Relaxed structures: ZnS

In ZnS, every Zn atom was replaced by Mg, Cd or Hg. Each began in the structure of ZnS, and the atoms and the lattice relaxed within its symmetry.

ZnS (F-43m), relaxed in rVV10 (VASP):
{"group": "F-43m", "cell": {"a": 5.458}, "sites": [["S", "4c", 0.25, 0.25, 0.25], ["Zn", "4a", 0, 0, 0]]}

ZnS (F-43m), relaxed in PBE+D3 (SIESTA):
{"group": "F-43m", "cell": {"a": 5.37}, "sites": [["S", "4c", 0.25, 0.25, 0.25], ["Zn", "4a", 0, 0, 0]]}

MgS (F-43m), relaxed in PBE (GPAW):
{"group": "F-43m", "cell": {"a": 5.693}, "sites": [["Mg", "4a", 0, 0, 0], ["S", "4c", 0.25, 0.25, 0.25]]}

MgS (F-43m), relaxed in PBE+D3 (SIESTA):
{"group": "F-43m", "cell": {"a": 5.692}, "sites": [["Mg", "4a", 0, 0, 0], ["S", "4c", 0.25, 0.25, 0.25]]}

HgS (F-43m), relaxed in PBE (GPAW):
{"group": "F-43m", "cell": {"a": 6.006}, "sites": [["Hg", "4a", 0, 0, 0], ["S", "4c", 0.25, 0.25, 0.25]]}

HgS (F-43m), relaxed in rVV10 (VASP):
{"group": "F-43m", "cell": {"a": 6.029}, "sites": [["Hg", "4a", 0, 0, 0], ["S", "4c", 0.25, 0.25, 0.25]]}

HgS (F-43m), relaxed in PBE+D3 (SIESTA):
{"group": "F-43m", "cell": {"a": 5.866}, "sites": [["Hg", "4a", 0, 0, 0], ["S", "4c", 0.25, 0.25, 0.25]]}
